Computed properties of Hf4VN3 (P63/mmc)

This crystal was derived from Hf4AlN3 (P63/mmc; itself made from Ti4AlN3 by substitution) by replacing Al by V.

Method
VASP relaxed the cell in PBEsol, with PBE PAW potentials (N, V_sv, Hf_pv), a 520 eV cutoff, Gaussian smearing of 0.1 eV. A copy was also relaxed with the machine-learned potential PET-OMat-S.

Computing times, on virtual CPUs of a shared server
Method | k-points | One run
PBEsol (VASP) | 12×12×1 | 5.7 min on 8 CPUs
PET-OMat-S | n/a | under 1 s on 1 CPU
One run is the wall time to compute the 16-atom cell from scratch, at fixed geometry with those k-points, plus any analysis of its bands, orbitals and charges, which differs between methods.

A machine-learned potential finds that this structure, once disturbed, distorts and gains at least 15 meV per atom. The density of states is a broadened average over interpolated bands, and can be 20% or more from the value at the Fermi level itself. Bulk Hf4VN3 was computed with parallel spins. At its relaxed geometry under PBEsol, one antiparallel start ends about 55 meV per magnetic atom higher, and no other order was tried.

Properties
Property | PBEsol | PET-OMat-S
Formation energy (eV/atom) | −1.399 | −1.285
Spin moment per atom (μB) | 0.18 | n/a
Volume per atom (Å³) | 13.17 | 13.60
Bulk modulus (GPa) | n/a | 176
Density of states within 0.4 eV of E_F (states/eV per atom) | 0.54 | n/a

It has no band gap in PBEsol, and the states at the Fermi level are mainly V d and Hf d.

Stability
At 0 K, PET-OMat-S finds it unstable, with imaginary vibration in a supercell of 64 atoms (down to 70i cm⁻¹).

Structure
data_Hf4VN3
_symmetry_space_group_name_H-M 'P63/mmc'
_symmetry_Int_Tables_number 194
_cell_length_a 3.151
_cell_length_b 3.151
_cell_length_c 24.509
_cell_angle_alpha 90
_cell_angle_beta 90
_cell_angle_gamma 120
loop_
_atom_site_label
_atom_site_fract_x
_atom_site_fract_y
_atom_site_fract_z
N1 0.6667 0.3333 0.1058
N2 0 0 0
V1 0.3333 0.6667 0.25
Hf1 0.3333 0.6667 0.0539
Hf2 0 0 0.1606